Relaxed structures: MgVO3

The amount of Zn in MgVO3 was varied, by putting it in place of one V atom in cells of 60, 40 and 20 atoms. In each cell the atoms and the lattice relaxed.

MgVO3 (Cmcm), spin-polarized, relaxed in LDA (CP2K):
{"group": "Cmcm", "cell": {"a": 5.178, "b": 10.206, "c": 5.159}, "sites": [["Mg", "4c", 0, 0.0795, 0.25], ["O", "4c", 0, 0.2688, 0.25], ["O", "8e", 0.2365, 0.5, 0], ["V", "4c", 0, 0.4303, 0.25]]}

Zn substituting for V in MgVO3 (Cmcm), 8.33% Zn, spin-polarized, relaxed in r2SCAN (our DFT code):
{"group": "Imm2", "cell": {"a": 10.437, "b": 15.715, "c": 10.153}, "sites": [["Mg", "2a", 0, 0, 0.6691], ["Mg", "2b", 0, 0.5, 0.1696], ["Mg", "4c", 0.2499, 0, 0.8196], ["Mg", "4d", 0, 0.1659, 0.1675], ["Mg", "4d", 0, 0.3315, 0.6656], ["Mg", "8e", 0.2497, 0.1672, 0.3201], ["O", "2a", 0, 0, 0.4778], ["O", "2b", 0, 0.5, 0.9914], ["O", "4c", 0.2421, 0, 0.0142], ["O", "4d", 0, 0.1627, 0.9778], ["O", "4d", 0, 0.3266, 0.4759], ["O", "8e", 0.1247, 0.2454, 0.7469], ["O", "8e", 0.1249, 0.087, 0.7439], ["O", "8e", 0.1251, 0.2524, 0.2411], ["O", "8e", 0.1254, 0.077, 0.2447], ["O", "8e", 0.1263, 0.411, 0.2505], ["O", "8e", 0.1353, 0.4178, 0.7229], ["O", "8e", 0.247, 0.167, 0.5116], ["V", "2a", 0, 0, 0.3161], ["V", "4c", 0.2448, 0.5, 0.6749], ["V", "4d", 0, 0.1655, 0.8155], ["V", "4d", 0, 0.3312, 0.3141], ["V", "8e", 0.2499, 0.1667, 0.674], ["Zn", "2b", 0, 0.5, 0.819]]}

Zn substituting for V in MgVO3 (Cmcm), 8.33% Zn, spin-polarized, relaxed in PBEsol (our DFT code):
{"group": "Imm2", "cell": {"a": 10.409, "b": 15.712, "c": 10.174}, "sites": [["Mg", "2a", 0, 0, 0.6675], ["Mg", "2b", 0, 0.5, 0.1672], ["Mg", "4c", 0.2498, 0, 0.8212], ["Mg", "4d", 0, 0.1644, 0.1669], ["Mg", "4d", 0, 0.3346, 0.6643], ["Mg", "8e", 0.2487, 0.3352, 0.8213], ["O", "2a", 0, 0, 0.4779], ["O", "2b", 0, 0.5, 0.9903], ["O", "4c", 0.2383, 0, 0.0119], ["O", "4d", 0, 0.1643, 0.9756], ["O", "4d", 0, 0.3256, 0.4729], ["O", "8e", 0.1239, 0.0777, 0.247], ["O", "8e", 0.1245, 0.2449, 0.7467], ["O", "8e", 0.1249, 0.0875, 0.7434], ["O", "8e", 0.1253, 0.2526, 0.2417], ["O", "8e", 0.126, 0.4106, 0.2505], ["O", "8e", 0.1348, 0.4174, 0.723], ["O", "8e", 0.2475, 0.1682, 0.5143], ["V", "2a", 0, 0, 0.3161], ["V", "4c", 0.2477, 0.5, 0.6732], ["V", "4d", 0, 0.1659, 0.8138], ["V", "4d", 0, 0.3308, 0.3119], ["V", "8e", 0.2499, 0.1672, 0.6761], ["Zn", "2b", 0, 0.5, 0.8172]]}

Zn substituting for V in MgVO3 (Cmcm), 12.5% Zn, spin-polarized, relaxed in r2SCAN (our DFT code):
40
Lattice="-5.2384 -0.0845 -5.206 5.2384 -0.0845 -5.206 0 -10.024 5.04" pbc="T T T"
O -1.372 -0.185 -8.934
O -1.248 -5.161 -6.562
O 1.244 -5.124 -6.58
O -3.826 -0.148 -6.372
O -1.424 -0.148 -6.372
V 0.004 -4.438 -5.264
O 0.08 -2.797 -5.24
Mg -0.059 -0.864 -5.035
O 1.3 -9.852 -4.063
O -1.24 -5.176 -3.978
O 1.248 -5.152 -3.961
O 1.36 -0.1 -3.728
O -2.625 -2.44 -3.24
Mg 2.613 -4.351 -2.662
Mg -2.625 -4.219 -2.745
Mg 0.024 -9.37 -2.586
O -0.055 -7.436 -2.557
V -0.022 -5.797 -2.639
O 2.613 -2.414 -2.488
V 2.613 -0.771 -2.458
Zn -2.625 -0.953 -2.283
O 1.236 -5.076 -1.356
O -1.255 -5.04 -1.374
O 1.33 -10.076 -1.227
O 3.897 -10.076 -1.227
O -2.625 -7.759 -0.2
Mg -2.625 -5.81 -0.087
V -0.015 -4.353 -0.058
V 2.613 -9.459 -0.013
V -2.625 -9.385 0.046
O 2.613 -7.817 -0.011
Mg 2.613 -5.849 -0.045
O -0.092 -2.713 -0.034
Mg 0.047 -0.78 0.171
O -1.312 -9.768 1.143
O -1.26 -5.067 1.245
O 1.228 -5.092 1.228
Mg -0.036 -9.286 2.62
O 0.043 -7.351 2.649
V 0.011 -5.713 2.567

Zn substituting for V in MgVO3 (Cmcm), 12.5% Zn, spin-polarized, relaxed in PBEsol (our DFT code):
40
Lattice="-5.2321 -0.0841 -5.1988 5.2321 -0.0841 -5.1988 0 -10.054 5.0343" pbc="T T T"
O -1.371 -0.192 -8.916
O -1.242 -5.174 -6.551
O 1.24 -5.129 -6.57
O -3.816 -0.152 -6.364
O -1.428 -0.152 -6.364
V 0.004 -4.463 -5.254
O 0.071 -2.825 -5.224
Mg -0.063 -0.877 -5.022
O 1.293 -9.87 -4.056
O -1.236 -5.189 -3.971
O 1.244 -5.168 -3.954
O 1.36 -0.108 -3.717
O -2.622 -2.427 -3.266
Mg 2.61 -4.348 -2.657
Mg -2.622 -4.204 -2.744
Mg 0.024 -9.393 -2.577
O -0.056 -7.441 -2.55
V -0.023 -5.804 -2.633
O 2.61 -2.415 -2.488
V 2.61 -0.768 -2.455
Zn -2.622 -0.952 -2.286
O 1.231 -5.09 -1.352
O -1.251 -5.045 -1.372
O 1.325 -10.12 -1.226
O 3.895 -10.12 -1.226
O -2.622 -7.781 -0.213
Mg -2.622 -5.841 -0.09
V -0.015 -4.379 -0.055
V 2.61 -9.491 -0.011
V -2.622 -9.41 0.044
O 2.61 -7.843 -0.008
Mg 2.61 -5.886 -0.043
O -0.083 -2.741 -0.026
Mg 0.051 -0.793 0.176
O -1.305 -9.786 1.143
O -1.255 -5.084 1.244
O 1.225 -5.105 1.228
Mg -0.035 -9.309 2.622
O 0.044 -7.356 2.649
V 0.012 -5.72 2.565

Zn substituting for V in MgVO3 (Cmcm), 25% Zn, spin-polarized, relaxed in r2SCAN (our DFT code):
20
Lattice="-5.1424 0.3464 0 -2.9103 5.1932 0 0 0 -10.127" pbc="T T T"
V -2.608 0.851 -10.046
Mg -3.095 4.324 -9.816
O -1.22 0.723 -8.955
O -3.776 0.263 -8.807
Mg -4.895 1.513 -7.524
O -4.155 3.296 -7.524
Zn -5.401 4.621 -7.524
O -3.776 0.263 -6.241
O -1.22 0.723 -6.093
Mg -3.095 4.324 -5.233
V -2.608 0.851 -5.002
O -2.855 2.441 -4.712
O -4.429 5.052 -3.779
O -6.833 5.286 -3.754
Mg -5.244 0.897 -2.461
O -5.689 2.787 -2.461
V -5.691 4.431 -2.461
O -6.833 5.286 -1.168
O -4.429 5.052 -1.142
O -2.855 2.441 -0.209

Zn substituting for V in MgVO3 (Cmcm), 25% Zn, spin-polarized, relaxed in PBEsol (our DFT code):
20
Lattice="-5.1439 0.3569 0 -2.9214 5.197 0 0 0 -10.0223" pbc="T T T"
V -2.62 0.856 -9.963
Mg -3.145 4.281 -9.607
O -1.219 0.765 -8.86
O -3.784 0.29 -8.71
Mg -4.882 1.579 -7.446
O -4.099 3.374 -7.446
Zn -5.356 4.721 -7.446
O -3.784 0.29 -6.182
O -1.219 0.765 -6.033
Mg -3.145 4.281 -5.286
V -2.62 0.856 -4.929
O -2.9 2.441 -4.624
O -4.434 5.029 -3.737
O -6.836 5.236 -3.71
Mg -5.235 0.88 -2.435
O -5.692 2.789 -2.435
V -5.691 4.43 -2.435
O -6.836 5.236 -1.161
O -4.434 5.029 -1.133
O -2.9 2.441 -0.246
